Monoclinic Ag3TiF7 from first principles

Ag3TiF7 was derived from Ag3MnF7 (Cm) by replacing Mn by Ti.

PBEsol: plane-wave DFT (our DFT code), gave the structure
HSE06: hybrid DFT (VASP), at the PBEsol geometry
PET-OMat-S: machine-learned potential, relaxed for itself
MS-PBEl: meta-GGA DFT (VASP), at the PBEsol geometry

Computing times, on virtual CPUs of a shared AMD EPYC server
Method | k-points | One run
PBEsol (our DFT code) | 6×6×6 | 89 s on 1 CPU
MS-PBEl (VASP) | 6×6×6 | not given
r2SCAN (Quantum ESPRESSO) | 6×6×6 | not given
HSE06 (VASP) | 3×3×3 | not given
PET-OMat-S | n/a | under 1 s on 1 CPU
One run is the wall time to compute the 11-atom cell from scratch, at fixed geometry with those k-points, plus any analysis of its bands, orbitals and charges, which differs between methods.

MS-PBEl is a meta-GGA “made simple”, meant for molecules on metals. MS-PBEl typically makes a semiconductor's gap 0.7 eV too narrow.

{"space_group": "Cm (No. 8)", "abc_angstrom": [8.704, 7.143, 6.009], "angles": [90, 122.44, 90], "sites": [["F", "2a", 0.6128, 0, 0.7972], ["F", "2a", 0.4042, 0, 0.2091], ["F", "2a", 0.0095, 0, 0.7091], ["F", "4b", 0.3314, 0.1843, 0.7672], ["F", "4b", 0.1506, 0.3074, 0.2016], ["Ti", "2a", 0.4925, 0, 0.978], ["Ag", "2a", 0.9491, 0, 0.0269], ["Ag", "4b", 0.4922, 0.281, 0.4464]]}

Ti has 6 F at 1.84 to 1.91 Å.

Property | Method and value
Band gap (eV) | PBEsol gives 1.17, HSE06 gives 2.90, MS-PBEl gives 1.42
Formation energy (eV/atom) | PBEsol gives −2.018
Volume per atom (Å³) | PBEsol gives 14.33, PET-OMat-S gives 15.51
Harmonic-mean electron mass (m_e) | PBEsol gives 0.722

In PBEsol the gap is indirect; the valence edge is mainly Ag d and F p. The hybrid HSE06 in our DFT code has no result, as its relaxation didn't settle in 14 steps.

At 0 K, PET-OMat-S finds almost no stiffness against one strain.